Monoclinic Hf2ZrTiS8 from first principles

The starting structure is that of HfS2 (P-3m1), with 1/4 of the Hf replaced by Zr and 1/4 of the Hf replaced by Ti in one ordered arrangement.

PBE+D3(BJ): plane-wave DFT (VASP), gave the structure
GLLB-SC: DFT with a model potential (GPAW), at the PBE+D3(BJ) geometry
MACE-MPA-0+D3(BJ): machine-learned potential, relaxed for itself

Computing times, on virtual CPUs of a shared server
Method | k-points | One run
PBE+D3(BJ) (VASP) | 8×8×8 | not given
GLLB-SC (GPAW) | 8×8×8 | 17 min on 8 CPUs
MACE-MPA-0+D3(BJ) | n/a | under 1 s on 1 CPU
One run is the wall time to compute the 12-atom cell from scratch, at fixed geometry with those k-points, plus any analysis of its bands, orbitals and charges, which differs between methods.

The formation energy's elemental references include the S8 molecule.

The crystal is monoclinic (C2/m). Its primitive cell in fractional coordinates:
a, b, c = 3.555, 6.719, 10.986 Å; α, β, γ = 84.35°, 99.31°, 105.34°
S 0.876 0.2384 0.5135
S 0.124 0.7616 0.4865
S 0.3706 0.976 0.7651
S 0.6258 0.5293 0.7223
S 0.8711 0.7194 0.0229
S 0.1289 0.2806 0.9771
S 0.3742 0.4707 0.2777
S 0.6294 0.024 0.2349
Ti 0.5 0.5 0.5
Zr 0.5 0 0
Hf 0.0014 0.7467 0.256
Hf 0.9986 0.2533 0.744

Band gap (eV): PBE+D3(BJ) gives 0.35, GLLB-SC gives 1.04
Formation energy (eV/atom): PBE+D3(BJ) gives −1.603, MACE-MPA-0+D3(BJ) gives −1.599
Volume per atom (Å³): PBE+D3(BJ) gives 20.78, MACE-MPA-0+D3(BJ) gives 21.06
Bulk modulus (GPa): MACE-MPA-0+D3(BJ) gives 46
Harmonic-mean electron mass (m_e): PBE+D3(BJ) gives 0.623

In PBE+D3(BJ) the gap is direct; the valence edge is mainly S p; the conduction edge is mainly Ti d.

At 0 K, MACE-MPA-0+D3(BJ) finds no imaginary vibration in a supercell of 48 atoms.